Hexagonal NaLiHg from first principles

This crystal was modelled from NaAuHg (P-6m2; itself made from NaHg2 by substitution) by replacing Au by Li.

Structure relaxed by PBE in the program VASP. Relaxed separately: the machine-learned potential SevenNet-0 and r2SCAN (GPAW).

Computing times, on virtual CPUs of a shared server
Method | k-points | One run
PBE (VASP) | 8×8×11 | not given
r2SCAN (GPAW) | 8×8×11 | 2.4 min on 2 CPUs
SevenNet-0 | n/a | under 1 s on 1 CPU
One run is the wall time to compute the 3-atom cell from scratch, at fixed geometry with those k-points, plus any analysis of its bands, orbitals and charges, which differs between methods.

The density of states is a broadened average over interpolated bands, and can be 20% or more from the value at the Fermi level itself. The Fermi velocity is from interpolated bands, which at times puts it 10 to 20% too low.

The crystal is hexagonal (P-6m2). Its primitive cell in POSCAR format:
NaLiHg
1.0
5.0083 0 0
-2.5042 4.3373 0
0 0 3.2797
Na Li Hg
1 1 1
Direct
0 0 0
0.3333 0.6667 0.5
0.6667 0.3333 0.5

Property | Method and value
Formation energy (eV/atom) | PBE gives −0.186, SevenNet-0 gives −0.188, r2SCAN gives −0.177
Volume per atom (Å³) | PBE gives 23.75, SevenNet-0 gives 24.58, r2SCAN gives 23.19
Bulk modulus (GPa) | PBE gives 19, SevenNet-0 gives 13
Density of states at E_F (states/eV per atom) | PBE gives 0.51, r2SCAN gives 0.49
Shear modulus (GPa) | PBE gives 8, SevenNet-0 gives 6
Debye temperature from elasticity (K) | PBE gives 141, SevenNet-0 gives 125
Highest phonon at Γ (cm⁻¹) | PBE gives 249, SevenNet-0 gives 258
Mean Fermi velocity (10⁵ m/s) | PBE gives 7.0, r2SCAN gives 7.3

It has no band gap in PBE. PBEsol+D3(BJ) in the program Quantum ESPRESSO has no result, as it relaxes the parent to another structure. PBEsol+D3(BJ) in the program GPAW has no result, as it relaxes the parent to another structure.

At 0 K, PBE finds it unstable, with imaginary vibration at the zone centre (down to 36i cm⁻¹).